Relaxed structures: TlCl

Films of TlCl were cut with (001) or (110) faces. Each has the bulk's composition, and bare surfaces. The in-plane lattice was held at the bulk's, and all atoms relaxed.

TlCl (Fm-3m), relaxed in TM (VASP):
{"group": "Fm-3m", "cell": {"a": 6.367}, "sites": [["Cl", "4b", 0, 0, 0.5], ["Tl", "4a", 0, 0, 0]]}

The (001) surface of TlCl (Fm-3m), 12.7 Å film, relaxed in TM (VASP):
8
Lattice="4.502 0 0 0 4.502 0 0 0 22.4952" pbc="T T F"
Tl 2.251 2.251 6.376
Cl 0 0 6.805
Cl 2.251 2.251 9.3
Tl 0 0 9.761
Tl 2.251 2.251 12.735
Cl 0 0 13.196
Cl 2.251 2.251 15.691
Tl 0 0 16.119

The (110) surface of TlCl (Fm-3m), 11.2 Å film, relaxed in HSE06 (VASP):
10
Lattice="6.5121 0 0 0 4.6048 0 0 0 21.9522" pbc="T T F"
Cl 0 2.302 6.536
Tl 3.256 2.302 6.455
Cl 3.256 0 8.522
Tl 0 0 8.596
Cl 0 2.302 10.976
Tl 3.256 2.302 10.976
Tl 0 0 13.356
Cl 3.256 0 13.43
Cl 0 2.302 15.416
Tl 3.256 2.302 15.497

The (110) surface of TlCl (Fm-3m), 11.2 Å film, relaxed in PBEsol (VASP):
10
Lattice="6.3291 0 0 0 4.4753 0 0 0 21.9522" pbc="T T F"
Cl 0 2.238 6.627
Tl 3.165 2.238 6.579
Cl 3.165 0 8.62
Tl 0 0 8.674
Cl 0 2.238 10.976
Tl 3.165 2.238 10.976
Tl 0 0 13.278
Cl 3.165 0 13.333
Cl 0 2.238 15.325
Tl 3.165 2.238 15.373

The (110) surface of TlCl (Fm-3m), 11.2 Å film, relaxed in r2SCAN (VASP):
10
Lattice="6.4302 0 0 0 4.5468 0 0 0 21.9522" pbc="T T F"
Tl 3.215 2.273 6.496
Cl 0 2.273 6.581
Tl 0 0 8.647
Cl 3.215 0 8.566
Cl 0 2.273 10.976
Tl 3.215 2.273 10.976
Tl 0 0 13.305
Cl 3.215 0 13.386
Cl 0 2.273 15.372
Tl 3.215 2.273 15.456

The (110) surface of TlCl (Fm-3m), 11.2 Å film, relaxed in TM (VASP):
10
Lattice="6.3667 0 0 0 4.502 0 0 0 21.9522" pbc="T T F"
Tl 3.183 2.251 6.531
Cl 0 2.251 6.61
Cl 3.183 0 8.604
Tl 0 0 8.683
Cl 0 2.251 10.976
Tl 3.183 2.251 10.976
Tl 0 0 13.269
Cl 3.183 0 13.349
Cl 0 2.251 15.342
Tl 3.183 2.251 15.421
